Relaxed structures: Al4Zr2C5

In Al4Zr2C5, one C atom in 15 (next to 6 Zr) was replaced by S, Se or Br. All runs used one cell of 33 atoms, in which the atoms and the lattice relaxed.

Al4Zr2C5 (started in C2/m), relaxed in HISS:
{"group": "R-3m", "cell": {"a": 3.325, "c": 40.795}, "sites": [["Al", "6c", 0, 0, 0.0894], ["Al", "6c", 0, 0, 0.1889], ["C", "3a", 0, 0, 0], ["C", "6c", 0, 0, 0.1362], ["C", "6c", 0, 0, 0.2668], ["Zr", "6c", 0, 0, 0.3666]]}

S substituting for C (next to 6 Zr) in Al4Zr2C5 (C2/m), 1 in 15, relaxed in r2SCAN:
{"group": "C2/m", "cell": {"a": 5.839, "b": 10.112, "c": 13.927, "beta": 98.03}, "sites": [["Al", "4i", 0.0896, 0, 0.269], ["Al", "4i", 0.188, 0, 0.5663], ["Al", "8j", 0.0906, 0.3334, 0.2717], ["Al", "8j", 0.1891, 0.3337, 0.5663], ["C", "4g", 0, 0.3333, 0], ["C", "4i", 0.1364, 0, 0.4095], ["C", "4i", 0.2357, 0.5, 0.2042], ["C", "8j", 0.1369, 0.3334, 0.4106], ["C", "8j", 0.2342, 0.1662, 0.2042], ["S", "2a", 0, 0, 0], ["Zr", "4i", 0.1077, 0.5, 0.8955], ["Zr", "8j", 0.1439, 0.1787, 0.8956]]}

S substituting for C (next to 6 Zr) in Al4Zr2C5 (C2/m), 1 in 15, relaxed in PBEsol (doubtful: it relaxed to a cell whose proportions differ from the given one's by over 8%):
{"group": "C2/m", "cell": {"a": 5.817, "b": 10.075, "c": 13.862, "beta": 98.04}, "sites": [["Al", "4i", 0.0891, 0, 0.2674], ["Al", "4i", 0.1884, 0, 0.5672], ["Al", "8j", 0.09, 0.3334, 0.2699], ["Al", "8j", 0.1894, 0.3337, 0.5672], ["C", "4g", 0, 0.3333, 0], ["C", "4i", 0.1362, 0, 0.4089], ["C", "4i", 0.2355, 0.5, 0.2027], ["C", "8j", 0.1367, 0.3334, 0.41], ["C", "8j", 0.2336, 0.166, 0.2028], ["S", "2a", 0, 0, 0], ["Zr", "4i", 0.1092, 0.5, 0.8966], ["Zr", "8j", 0.1437, 0.1782, 0.8966]]}

S substituting for C (next to 6 Zr) in Al4Zr2C5 (C2/m), 1 in 15, relaxed in HSE06:
{"group": "C2/m", "cell": {"a": 5.821, "b": 10.081, "c": 13.893, "beta": 98.03}, "sites": [["Al", "4i", 0.0895, 0, 0.2685], ["Al", "4i", 0.1881, 0, 0.5665], ["Al", "8j", 0.0904, 0.3334, 0.2712], ["Al", "8j", 0.1892, 0.3337, 0.5665], ["C", "4g", 0, 0.3333, 0], ["C", "4i", 0.1363, 0, 0.4091], ["C", "4i", 0.2354, 0.5, 0.2029], ["C", "8j", 0.1368, 0.3334, 0.4102], ["C", "8j", 0.2338, 0.1661, 0.203], ["S", "2a", 0, 0, 0], ["Zr", "4i", 0.1079, 0.5, 0.8958], ["Zr", "8j", 0.144, 0.1787, 0.8959]]}

S substituting for C (next to 6 Zr) in Al4Zr2C5 (C2/m), 1 in 15, relaxed in HISS:
{"group": "C2/m", "cell": {"a": 5.803, "b": 10.051, "c": 13.855, "beta": 98.02}, "sites": [["Al", "4i", 0.0897, 0.5, 0.7691], ["Al", "4i", 0.1879, 0.5, 0.066], ["Al", "8j", 0.0906, 0.1666, 0.7718], ["Al", "8j", 0.189, 0.1663, 0.066], ["C", "4h", 0, 0.1667, 0.5], ["C", "4i", 0.1363, 0.5, 0.9092], ["C", "4i", 0.2356, 0, 0.7032], ["C", "8j", 0.1368, 0.1666, 0.9103], ["C", "8j", 0.2338, 0.3339, 0.7032], ["S", "2d", 0, 0.5, 0.5], ["Zr", "4i", 0.1076, 0, 0.3955], ["Zr", "8j", 0.1439, 0.3212, 0.3955]]}

Se substituting for C (next to 6 Zr) in Al4Zr2C5 (C2/m), 1 in 15, relaxed in r2SCAN:
{"group": "C2/m", "cell": {"a": 5.865, "b": 10.157, "c": 13.974, "beta": 98.04}, "sites": [["Al", "4i", 0.0898, 0.5, 0.7696], ["Al", "4i", 0.1877, 0.5, 0.0659], ["Al", "8j", 0.091, 0.1666, 0.7729], ["Al", "8j", 0.1891, 0.1662, 0.0659], ["C", "4h", 0, 0.1667, 0.5], ["C", "4i", 0.1365, 0.5, 0.9099], ["C", "4i", 0.237, 0, 0.7056], ["C", "8j", 0.1372, 0.1666, 0.9112], ["C", "8j", 0.2343, 0.3342, 0.7056], ["Se", "2d", 0, 0.5, 0.5], ["Zr", "4i", 0.1001, 0, 0.3938], ["Zr", "8j", 0.1469, 0.3178, 0.3938]]}

Se substituting for C (next to 6 Zr) in Al4Zr2C5 (C2/m), 1 in 15, relaxed in PBEsol (doubtful: it relaxed to a cell whose proportions differ from the given one's by over 8%):
{"group": "C2/m", "cell": {"a": 5.844, "b": 10.12, "c": 13.907, "beta": 98.05}, "sites": [["Al", "4i", 0.0893, 0, 0.2679], ["Al", "4i", 0.188, 0, 0.5669], ["Al", "8j", 0.0905, 0.3334, 0.2712], ["Al", "8j", 0.1894, 0.3338, 0.5669], ["C", "4g", 0, 0.3333, 0], ["C", "4i", 0.1363, 0, 0.4093], ["C", "4i", 0.2369, 0.5, 0.2041], ["C", "8j", 0.137, 0.3334, 0.4107], ["C", "8j", 0.2336, 0.1656, 0.2042], ["Se", "2a", 0, 0, 0], ["Zr", "4i", 0.1012, 0.5, 0.8947], ["Zr", "8j", 0.1468, 0.1819, 0.8947]]}

Se substituting for C (next to 6 Zr) in Al4Zr2C5 (C2/m), 1 in 15, relaxed in HSE06:
{"group": "C2/m", "cell": {"a": 5.847, "b": 10.126, "c": 13.938, "beta": 98.04}, "sites": [["Al", "4i", 0.0896, 0.5, 0.769], ["Al", "4i", 0.1878, 0.5, 0.0662], ["Al", "8j", 0.0909, 0.1666, 0.7724], ["Al", "8j", 0.1892, 0.1662, 0.0662], ["C", "4h", 0, 0.1667, 0.5], ["C", "4i", 0.1363, 0.5, 0.9094], ["C", "4i", 0.2366, 0, 0.7043], ["C", "8j", 0.137, 0.1666, 0.9108], ["C", "8j", 0.2339, 0.3342, 0.7044], ["Se", "2d", 0, 0.5, 0.5], ["Zr", "4i", 0.1006, 0, 0.3941], ["Zr", "8j", 0.1468, 0.3179, 0.3941]]}

Se substituting for C (next to 6 Zr) in Al4Zr2C5 (C2/m), 1 in 15, relaxed in HISS:
{"group": "C2/m", "cell": {"a": 5.829, "b": 10.095, "c": 13.9, "beta": 98.03}, "sites": [["Al", "4i", 0.0898, 0.5, 0.7696], ["Al", "4i", 0.1876, 0.5, 0.0657], ["Al", "8j", 0.0911, 0.1666, 0.773], ["Al", "8j", 0.189, 0.1662, 0.0657], ["C", "4h", 0, 0.1667, 0.5], ["C", "4i", 0.1364, 0.5, 0.9095], ["C", "4i", 0.2367, 0, 0.7045], ["C", "8j", 0.1371, 0.1666, 0.9109], ["C", "8j", 0.2339, 0.3343, 0.7046], ["Se", "2d", 0, 0.5, 0.5], ["Zr", "4i", 0.1005, 0, 0.3938], ["Zr", "8j", 0.1467, 0.318, 0.3938]]}

Br substituting for C (next to 6 Zr) in Al4Zr2C5 (C2/m), 1 in 15, relaxed in r2SCAN:
{"group": "C2/m", "cell": {"a": 5.876, "b": 10.178, "c": 13.989, "beta": 98.05}, "sites": [["Al", "4i", 0.0897, 0.5, 0.7695], ["Al", "4i", 0.1873, 0.5, 0.0656], ["Al", "8j", 0.0912, 0.1666, 0.7735], ["Al", "8j", 0.1893, 0.166, 0.0658], ["Br", "2d", 0, 0.5, 0.5], ["C", "4h", 0, 0.1667, 0.5], ["C", "4i", 0.1365, 0.5, 0.91], ["C", "4i", 0.2402, 0, 0.7056], ["C", "8j", 0.1372, 0.1666, 0.9114], ["C", "8j", 0.2327, 0.3358, 0.7057], ["Zr", "4i", 0.0874, 0, 0.3926], ["Zr", "8j", 0.1526, 0.3116, 0.3925]]}

Br substituting for C (next to 6 Zr) in Al4Zr2C5 (C2/m), 1 in 15, relaxed in PBEsol (doubtful: it relaxed to a cell whose proportions differ from the given one's by over 8%):
{"group": "C2/m", "cell": {"a": 5.854, "b": 10.139, "c": 13.916, "beta": 98.06}, "sites": [["Al", "4i", 0.0892, 0.5, 0.7679], ["Al", "4i", 0.1877, 0.5, 0.0667], ["Al", "8j", 0.0906, 0.1666, 0.7717], ["Al", "8j", 0.1895, 0.1661, 0.0668], ["Br", "2d", 0, 0.5, 0.5], ["C", "4h", 0, 0.1667, 0.5], ["C", "4i", 0.1364, 0.5, 0.9095], ["C", "4i", 0.2396, 0, 0.7039], ["C", "8j", 0.137, 0.1666, 0.9108], ["C", "8j", 0.2322, 0.3358, 0.704], ["Zr", "4i", 0.0903, 0, 0.3938], ["Zr", "8j", 0.1518, 0.3128, 0.3938]]}

Br substituting for C (next to 6 Zr) in Al4Zr2C5 (C2/m), 1 in 15, relaxed in HSE06:
{"group": "C2/m", "cell": {"a": 5.859, "b": 10.148, "c": 13.95, "beta": 98.05}, "sites": [["Al", "4i", 0.0895, 0.5, 0.7689], ["Al", "4i", 0.1874, 0.5, 0.0659], ["Al", "8j", 0.0911, 0.1666, 0.7729], ["Al", "8j", 0.1893, 0.166, 0.0661], ["Br", "2d", 0, 0.5, 0.5], ["C", "4h", 0, 0.1667, 0.5], ["C", "4i", 0.1364, 0.5, 0.9096], ["C", "4i", 0.2399, 0, 0.7043], ["C", "8j", 0.137, 0.1666, 0.911], ["C", "8j", 0.2322, 0.3359, 0.7044], ["Zr", "4i", 0.0876, 0, 0.393], ["Zr", "8j", 0.1527, 0.3116, 0.393]]}

Br substituting for C (next to 6 Zr) in Al4Zr2C5 (C2/m), 1 in 15, relaxed in HISS:
{"group": "C2/m", "cell": {"a": 5.84, "b": 10.114, "c": 13.908, "beta": 98.05}, "sites": [["Al", "4i", 0.0897, 0.5, 0.7694], ["Al", "4i", 0.1872, 0.5, 0.0654], ["Al", "8j", 0.0912, 0.1666, 0.7735], ["Al", "8j", 0.1892, 0.166, 0.0656], ["Br", "2d", 0, 0.5, 0.5], ["C", "4h", 0, 0.1667, 0.5], ["C", "4i", 0.1364, 0.5, 0.9097], ["C", "4i", 0.24, 0, 0.7047], ["C", "8j", 0.1371, 0.1666, 0.9111], ["C", "8j", 0.2324, 0.3359, 0.7048], ["Zr", "4i", 0.0874, 0, 0.3927], ["Zr", "8j", 0.1526, 0.3116, 0.3926]]}
